Relaxed structures: TiVN

Films of TiVN with (11-20) faces were cut to different thicknesses. Each has the bulk's composition, and bare surfaces. The in-plane lattice was held at the bulk's, and all atoms relaxed.

TiVN (P3m1), relaxed in PBEsol:
{"group": "P3m1", "cell": {"a": 2.897, "c": 4.574}, "sites": [["N", "1a", 0, 0, 0.7401], ["Ti", "1b", "1/3", "2/3", 0.9994], ["V", "1c", "2/3", "1/3", 0.4992]]}

The (11-20) surface of TiVN (P3m1), 4.3 Å film, relaxed in PBEsol:
9
Lattice="4.5739 0 0 0 5.0184 0 0 0 15.8972" pbc="T T F"
Ti 0.067 2.637 6.528
N 1.199 4.183 6.515
V 2.275 0.669 6.795
Ti 4.537 0.023 7.949
N 1.103 1.743 7.949
V 2.298 3.329 7.949
V 2.275 0.669 9.103
Ti 0.067 2.637 9.369
N 1.199 4.183 9.382

The (11-20) surface of TiVN (P3m1), 4.3 Å film, relaxed in r2SCAN:
9
Lattice="4.608 0 0 0 5.0418 0 0 0 15.8972" pbc="T T F"
Ti 0.056 2.662 6.519
N 1.2 4.203 6.513
V 2.311 0.66 6.807
Ti 4.573 0.027 7.949
N 1.1 1.753 7.949
V 2.324 3.337 7.949
V 2.311 0.66 9.09
Ti 0.056 2.662 9.379
N 1.2 4.203 9.384

The (11-20) surface of TiVN (P3m1), 5.8 Å film, spin-polarized, relaxed in PBEsol:
12
Lattice="4.5739 0 0 0 5.0184 0 0 0 17.3459" pbc="T T F"
Ti 0.082 2.619 6.508
N 1.2 4.206 6.522
V 2.284 0.685 6.702
Ti 4.544 0.023 7.931
N 1.161 1.687 7.928
V 2.266 3.326 7.936
V 2.266 0.817 9.409
Ti 4.544 2.532 9.415
N 1.161 4.196 9.418
V 2.284 3.194 10.644
Ti 0.082 0.11 10.837
N 1.2 1.697 10.823

The (11-20) surface of TiVN (P3m1), 5.8 Å film, spin-polarized, relaxed in r2SCAN (doubtful):
12
Lattice="4.608 0 0 0 5.0418 0 0 0 17.3459" pbc="T T F"
Ti 0.054 2.676 6.476
N 1.149 4.242 6.51
V 2.36 0.677 6.697
N 1.141 1.693 7.877
V 2.319 3.312 7.915
Ti 4.6 0.003 7.96
V 2.319 0.791 9.43
Ti 4.6 2.524 9.385
N 1.141 4.214 9.468
V 2.36 3.198 10.649
N 1.149 1.721 10.835
Ti 0.054 0.155 10.869

The (11-20) surface of TiVN (P3m1), 7.2 Å film, spin-polarized, relaxed in PBEsol:
15
Lattice="4.5739 0 0 0 5.0184 0 0 0 18.7945" pbc="T T F"
Ti 0.101 2.61 6.509
N 1.216 4.202 6.535
V 2.28 0.704 6.696
Ti 4.525 0.018 7.913
N 1.16 1.687 7.926
V 2.292 3.33 7.94
V 2.233 0.819 9.397
Ti 0.005 2.516 9.397
N 1.169 4.18 9.397
Ti 4.525 0.018 10.882
N 1.16 1.687 10.868
V 2.292 3.33 10.854
V 2.28 0.704 12.098
Ti 0.101 2.61 12.285
N 1.216 4.202 12.26

The (11-20) surface of TiVN (P3m1), 7.2 Å film, spin-polarized, relaxed in r2SCAN (doubtful):
15
Lattice="4.608 0 0 0 5.0418 0 0 0 18.7945" pbc="T T F"
Ti 0.077 2.642 6.491
N 1.208 4.213 6.529
V 2.33 0.699 6.669
Ti 4.562 0.018 7.913
N 1.153 1.699 7.9
V 2.325 3.34 7.923
V 2.26 0.819 9.397
Ti 0.001 2.532 9.397
N 1.183 4.199 9.397
Ti 4.562 0.018 10.882
N 1.153 1.699 10.894
V 2.325 3.34 10.872
V 2.33 0.699 12.126
Ti 0.077 2.642 12.303
N 1.208 4.213 12.265

The (11-20) surface of TiVN (P3m1), 8.7 Å film, spin-polarized, relaxed in PBEsol:
18
Lattice="4.5739 0 0 0 5.0184 0 0 0 20.2431" pbc="T T F"
Ti 0.112 2.609 6.502
N 1.225 4.203 6.53
V 2.286 0.706 6.705
Ti 4.536 0.017 7.911
N 1.165 1.688 7.938
V 2.296 3.332 7.942
V 2.248 0.823 9.398
Ti 4.563 2.513 9.381
N 1.161 4.183 9.389
V 2.248 3.332 10.845
Ti 4.563 0.004 10.862
N 1.161 1.674 10.854
V 2.296 0.823 12.301
Ti 4.536 2.526 12.332
N 1.165 4.197 12.305
V 2.286 3.215 13.539
Ti 0.112 0.1 13.741
N 1.225 1.694 13.713

The (11-20) surface of TiVN (P3m1), 8.7 Å film, spin-polarized, relaxed in r2SCAN (doubtful):
18
Lattice="4.608 0 0 0 5.0418 0 0 0 20.2431" pbc="T T F"
Ti 0.082 2.667 6.47
N 1.18 4.235 6.504
V 2.357 0.694 6.681
Ti 4.596 0.002 7.936
N 1.153 1.694 7.884
V 2.332 3.33 7.917
V 2.28 0.826 9.406
Ti 4.586 2.522 9.378
N 1.172 4.198 9.393
N 1.172 1.677 10.85
V 2.28 3.347 10.837
Ti 4.586 0.001 10.865
V 2.332 0.809 12.326
Ti 4.596 2.523 12.307
N 1.153 4.215 12.36
V 2.357 3.215 13.562
N 1.18 1.714 13.739
Ti 0.082 0.146 13.773
